Relaxed structures: ScInN2

A uniaxial stress strained ScInN2 along [1-100]. Positive strain is tensile. Indices refer to the conventional cell of the ordered crystal (R-3m). On the cubic axes of the simpler crystal in which Sc and In aren't told apart, [1-100] is of the type <211>. The atoms and the rest of the lattice relaxed, so that the only stress is the imposed one.

ScInN2 (R-3m), +1.5% uniaxial strain along [1-100], relaxed in PBE (VASP):
{"group": "C2/m", "cell": {"a": 5.776, "b": 3.272, "c": 5.599, "beta": 110.58}, "sites": [["In", "2a", 0, 0, 0], ["N", "4i", 0.2462, 0, 0.7366], ["Sc", "2d", 0, 0.5, 0.5]]}

ScInN2 (R-3m), +3% uniaxial strain along [1-100], relaxed in PBE (VASP):
{"group": "C2/m", "cell": {"a": 5.862, "b": 3.26, "c": 5.616, "beta": 111.4}, "sites": [["In", "2a", 0, 0, 0], ["N", "4i", 0.247, 0, 0.7364], ["Sc", "2d", 0, 0.5, 0.5]]}

ScInN2 (R-3m), +4.5% uniaxial strain along [1-100], relaxed in PBE (VASP):
{"group": "C2/m", "cell": {"a": 5.948, "b": 3.248, "c": 5.64, "beta": 112.29}, "sites": [["In", "2a", 0, 0, 0], ["N", "4i", 0.2477, 0, 0.7362], ["Sc", "2d", 0, 0.5, 0.5]]}

ScInN2 (R-3m), +4.5% uniaxial strain along [1-100], other dimensions held, relaxed in PBE (VASP):
{"group": "C2/m", "cell": {"a": 5.947, "b": 3.286, "c": 5.617, "beta": 110.67}, "sites": [["In", "2a", 0, 0, 0], ["N", "4i", 0.2453, 0, 0.7363], ["Sc", "2d", 0, 0.5, 0.5]]}
